Relaxed structures: GaSe

In GaSe, one Ga atom in 14 (site 2 of 2) was replaced by In or Pb. All runs used one cell of 28 atoms, in which the atoms and the lattice relaxed.

GaSe (R3m), relaxed in rVV10 (our DFT code):
{"group": "R3m", "cell": {"a": 3.848, "c": 23.968}, "sites": [["Ga", "3a", 0, 0, 0.0051], ["Ga", "3a", 0, 0, 0.9017], ["Se", "3a", 0, 0, 0.5192], ["Se", "3a", 0, 0, 0.7208]]}

GaSe (R3m), relaxed in LDA (CP2K):
{"group": "R3m", "cell": {"a": 3.728, "c": 23.607}, "sites": [["Ga", "3a", 0, 0, 0.0976], ["Ga", "3a", 0, 0, 0.9956], ["Se", "3a", 0, 0, 0.2797], ["Se", "3a", 0, 0, 0.4803]]}

In substituting for Ga (site 2 of 2) in GaSe (R3m), 1 in 14, relaxed in r2SCAN+D3(BJ) (our DFT code) (doubtful):
{"group": "R3", "cell": {"a": 9.984, "c": 24.211}, "sites": [["Ga", "3a", 0, 0, 0.4188], ["Ga", "9b", 0.0437, 0.2379, 0.1924], ["Ga", "9b", 0.0468, 0.2393, 0.0918], ["Ga", "9b", 0.1426, 0.7157, 0.425], ["Ga", "9b", 0.1435, 0.715, 0.5256], ["In", "3a", 0, 0, 0.5253], ["Se", "3a", 0, 0, 0.7115], ["Se", "3a", 0, 0, 0.9054], ["Se", "9b", 0.0483, 0.2415, 0.3751], ["Se", "9b", 0.0512, 0.2524, 0.5769], ["Se", "9b", 0.1404, 0.7101, 0.9055], ["Se", "9b", 0.1423, 0.7129, 0.7115]]}

In substituting for Ga (site 2 of 2) in GaSe (R3m), 1 in 14, relaxed in rVV10 (our DFT code):
{"group": "R3", "cell": {"a": 10.23, "c": 24.07}, "sites": [["Ga", "3a", 0, 0, 0.1536], ["Ga", "9b", 0.0479, 0.8101, 0.7113], ["Ga", "9b", 0.0486, 0.8092, 0.8145], ["Ga", "9b", 0.1395, 0.4291, 0.0445], ["Ga", "9b", 0.141, 0.4276, 0.1476], ["In", "3a", 0, 0, 0.0444], ["Se", "3a", 0, 0, 0.6634], ["Se", "3a", 0, 0, 0.8627], ["Se", "9b", 0.0436, 0.8072, 0.3299], ["Se", "9b", 0.0462, 0.809, 0.5292], ["Se", "9b", 0.132, 0.414, 0.6587], ["Se", "9b", 0.1404, 0.4255, 0.8654]]}

In substituting for Ga (site 2 of 2) in GaSe (R3m), 1 in 14, relaxed in LDA (CP2K):
{"group": "R3", "cell": {"a": 9.909, "c": 23.701}, "sites": [["Ga", "3a", 0, 0, 0.1531], ["Ga", "9b", 0.048, 0.8099, 0.7119], ["Ga", "9b", 0.0489, 0.8092, 0.8138], ["Ga", "9b", 0.1393, 0.4287, 0.0451], ["Ga", "9b", 0.1408, 0.4273, 0.1469], ["In", "3a", 0, 0, 0.0454], ["Se", "3a", 0, 0, 0.664], ["Se", "3a", 0, 0, 0.862], ["Se", "9b", 0.0436, 0.8073, 0.3304], ["Se", "9b", 0.0463, 0.809, 0.5287], ["Se", "9b", 0.1322, 0.4143, 0.6591], ["Se", "9b", 0.1401, 0.4251, 0.8651]]}

Pb substituting for Ga (site 2 of 2) in GaSe (R3m), 1 in 14, relaxed in r2SCAN+D3(BJ) (our DFT code) (doubtful):
{"group": "R3", "cell": {"a": 10.051, "c": 24.229}, "sites": [["Ga", "3a", 0, 0, 0.3015], ["Ga", "9b", 0.0477, 0.8102, 0.8555], ["Ga", "9b", 0.0493, 0.8089, 0.9562], ["Ga", "9b", 0.1359, 0.4302, 0.1885], ["Ga", "9b", 0.139, 0.4273, 0.2892], ["Pb", "3a", 0, 0, 0.1852], ["Se", "3a", 0, 0, 0.0022], ["Se", "3a", 0, 0, 0.8101], ["Se", "9b", 0.0388, 0.8045, 0.4763], ["Se", "9b", 0.0442, 0.808, 0.6688], ["Se", "9b", 0.1186, 0.3963, 0.8007], ["Se", "9b", 0.1359, 0.4198, 0.0077]]}

Pb substituting for Ga (site 2 of 2) in GaSe (R3m), 1 in 14, relaxed in rVV10 (our DFT code):
{"group": "R3", "cell": {"a": 10.3, "c": 24.106}, "sites": [["Ga", "3a", 0, 0, 0.4116], ["Ga", "9b", 0.0396, 0.2361, 0.1936], ["Ga", "9b", 0.045, 0.2389, 0.0904], ["Ga", "9b", 0.142, 0.7153, 0.4234], ["Ga", "9b", 0.1434, 0.7139, 0.5267], ["Pb", "3a", 0, 0, 0.5311], ["Se", "3a", 0, 0, 0.7095], ["Se", "3a", 0, 0, 0.9067], ["Se", "9b", 0.0496, 0.2476, 0.3708], ["Se", "9b", 0.0556, 0.2701, 0.5828], ["Se", "9b", 0.1383, 0.706, 0.9072], ["Se", "9b", 0.1414, 0.7107, 0.7095]]}

Pb substituting for Ga (site 2 of 2) in GaSe (R3m), 1 in 14, relaxed in LDA (CP2K):
{"group": "R3", "cell": {"a": 9.962, "c": 23.635}, "sites": [["Ga", "3a", 0, 0, 0.4135], ["Ga", "9b", 0.0409, 0.2367, 0.1931], ["Ga", "9b", 0.0456, 0.2395, 0.0908], ["Ga", "9b", 0.1422, 0.7157, 0.4239], ["Ga", "9b", 0.1429, 0.7134, 0.5262], ["Pb", "3a", 0, 0, 0.5303], ["Se", "3a", 0, 0, 0.7095], ["Se", "3a", 0, 0, 0.9069], ["Se", "9b", 0.0493, 0.2463, 0.3711], ["Se", "9b", 0.0549, 0.2671, 0.5823], ["Se", "9b", 0.1393, 0.7073, 0.9073], ["Se", "9b", 0.1417, 0.7114, 0.7095]]}
